Ta4SiC2As (P-6m2)

This crystal was built from Ti4SiC2As (P-6m2) by replacing Ti by Ta.

How was it computed?
Structure relaxed by r2SCAN in our DFT code. Relaxed separately: PBEsol (our DFT code).

Computing times, on virtual CPUs of a shared AMD EPYC server
Method | k-points | One run
r2SCAN (our DFT code) | 14×14×3 | 53 s on 1 CPU
PBEsol (our DFT code) | 14×14×3 | 24 s on 1 CPU
r2SCAN+SOC (our DFT code) | 14×14×3 | 94 s on 1 CPU
HSE06 (our DFT code) | 11×11×3 | 34 s on 6 CPUs
HISS+SOC (our DFT code) | 11×11×3 | 95 s on 16 CPUs
One run is the wall time to compute the 8-atom cell from scratch, at fixed geometry with those k-points, plus any analysis of its bands, orbitals and charges, which differs between methods.

The formation energy's elemental references include diamond-cubic C. The resistivity is only the part that phonons cause in a perfect, ordered crystal, by the Boltzmann equation with harmonic phonons and no thermal expansion. In tests, half of 74 compounds measured 1.1 to 2 times r2SCAN's value, or 1.2 to 2.1 times PBEsol's, in part from their defects. A quarter measured more, carbides often several times as much, and a few about a third less than was computed. Spin-orbit coupling is left out, and can matter with Ta: in tests with Ta, W, Re, Ir and Pt, leaving it out put the resistivity 4 to 36% low. The mean over directions is the inverse of the mean conductivity, and is near a polycrystal's value.

Where are the atoms?
{"space_group": "P-6m2 (No. 187)", "abc_angstrom": [3.289, 3.289, 11.931], "angles": [90, 90, 120], "sites": [["C", "2h", 0.3333, 0.6667, 0.2495], ["Si", "1e", 0.6667, 0.3333, 0], ["Ta", "2i", 0.6667, 0.3333, 0.3449], ["Ta", "2g", 0, 0, 0.1527], ["As", "1b", 0, 0, 0.5]]}

What is known of its stability?
At 0 K, r2SCAN finds no imaginary vibration in a supercell of 400 atoms.

What does the calculation predict?
Property | r2SCAN | PBEsol
Formation energy (eV/atom) | −0.641 | −0.636
Volume per atom (Å³) | 13.97 | 13.74
Resistivity from phonons at 300 K (mean over directions), in μΩ cm | 19.0 | 19.2
Bulk modulus (GPa) | n/a | 239

It has no band gap in r2SCAN, and the states at the Fermi level are mainly Ta d. It has none in HSE06 or HISS+SOC either. VdW-DF2 in the program VASP disagrees on the formation energy, giving −0.403 eV/atom.